Computed properties of ScSb3Se6 (R-3m)

ScSb3Se6 was derived from ScSb3Se6 (R3m; itself made from BiSb3Te6 by substitution) by rearranging the Sc and Sb atoms into a pattern of space group R-3m.

Method
r2SCAN+rVV10: meta-GGA DFT (VASP), gave the structure
HSE06: hybrid DFT (VASP), at the r2SCAN+rVV10 geometry
rev-vdW-DF2: plane-wave DFT (VASP), relaxed for itself

Computing times, on virtual CPUs of a shared Intel Xeon server
Method | k-points | One run
r2SCAN+rVV10 (VASP) | 6×6×6 | 5.8 min on 16 CPUs
rev-vdW-DF2 (VASP) | 6×6×6 | 3.7 min on 16 CPUs
r2SCAN-L (VASP) | 6×6×6 | 6.6 min on 6 CPUs
HSE06 (VASP) | 4×4×4 | 3.6 h on 16 CPUs
One run is the wall time to compute the 20-atom cell from scratch, at fixed geometry with those k-points, plus any analysis of its bands, orbitals and charges, which differs between methods.

Spin-orbit coupling is left out of the properties listed below, though the crystal holds Sb.

Structure
{"space_group": "R-3m (No. 166, hexagonal axes)", "abc_angstrom": [3.988, 3.988, 115.828], "angles": [90, 90, 120], "sites": [["Sb", "6c", 0, 0, 0.0258], ["Sb", "6c", 0, 0, 0.4741], ["Se", "6c", 0, 0, 0.3211], ["Se", "6c", 0, 0, 0.1794], ["Se", "6c", 0, 0, 0.072], ["Se", "6c", 0, 0, 0.4314], ["Se", "6c", 0, 0, 0.1239], ["Se", "6c", 0, 0, 0.3754], ["Sc", "6c", 0, 0, 0.2242], ["Sb", "6c", 0, 0, 0.2748]]}

Sc has 6 Se at 2.63 to 2.87 Å; Sb has 6 Se at 2.77 to 3.02 Å.

Properties
Property | r2SCAN+rVV10 | HSE06 | rev-vdW-DF2
Band gap (eV) | 0.13 | 0.36 | 0.07
Formation energy (eV/atom) | −0.679 | n/a | −0.619
Volume per atom (Å³) | 26.59 | n/a | 26.52

The r2SCAN+rVV10 gap is so narrow that the bands may be crossed or inverted.

Stability
In r2SCAN+rVV10 another ordering, of space group R3m, lies 3 meV/atom lower.